Crystal record: La3Au3BiSbPH3 (R3)

La3Au3BiSbPH3 was modelled from LaAuAsH (P3m1) by replacing 33.3% of the As by Sb in an ordered pattern, then replacing As by Bi, then replacing 50% of the Bi by P in an ordered pattern.

Method
Our DFT code relaxed the cell in HSE06, with our DFT code's soft PAW datasets, plane waves to 420 eV, Gaussian smearing of 0.02 eV. A copy was also relaxed with r2SCAN (our DFT code) and r2SCAN+D3(BJ)-ATM+SOC (our DFT code).

Computing times, on virtual CPUs of a shared AMD EPYC server
Method | k-points | One run
HSE06 (our DFT code) | 4×4×4 | 93 s on 2 CPUs
r2SCAN (our DFT code) | 4×4×4 | 46 s on 1 CPU
rMS-RPBEl (VASP) | 4×4×4 | not given
r2SCAN+D3(BJ)-ATM+SOC (our DFT code) | 4×4×4 | 58 s on 2 CPUs
HSEsol (our DFT code) | 3×3×3 | 81 s on 1 CPU
One run is the wall time to compute the 12-atom cell from scratch, at fixed geometry with those k-points, plus any analysis of its bands, orbitals and charges, which differs between methods. Semilocal runs correct the energies, forces and stresses of HSEsol (our DFT code) for a coarse k-mesh, and a single run's time leaves them out.

The formation energy's elemental references include orthorhombic P.

Structure
Trigonal, R3 (No. 146, hexagonal axes), with a = 7.767 Å, c = 13.923 Å
H 9b (0.6655, 0.0079, 0.0229)
Sb 3a (0, 0, 0.5307)
P 3a (0, 0, 0.8782)
Bi 3a (0, 0, 0.1893)
La 9b (0.0067, 0.3164, 0.0046)
Au 9b (0.6471, 0.0311, 0.1487)

Properties
Band gap (eV): HSE06 gives 0.63, r2SCAN gives 0.60, r2SCAN+D3(BJ)-ATM+SOC gives 0.47
Formation energy (eV/atom): HSE06 gives −0.827, r2SCAN gives −0.830, r2SCAN+D3(BJ)-ATM+SOC gives −0.848
Volume per atom (Å³): HSE06 gives 20.21, r2SCAN gives 20.40, r2SCAN+D3(BJ)-ATM+SOC gives 20.03
Harmonic-mean electron mass (m_e): r2SCAN gives 0.361, r2SCAN+D3(BJ)-ATM+SOC gives 0.326

In HSE06 the gap is indirect. WC in the program GPAW has no result, as it didn't converge within the allowed steps.

Stability
At 0 K, HSE06 finds no imaginary vibration at the zone centre. Its HSE06 energy of mixing from La3Au3Bi2SbH3 and La3Au3SbP2H3 in the R3 structure is −4 meV/atom.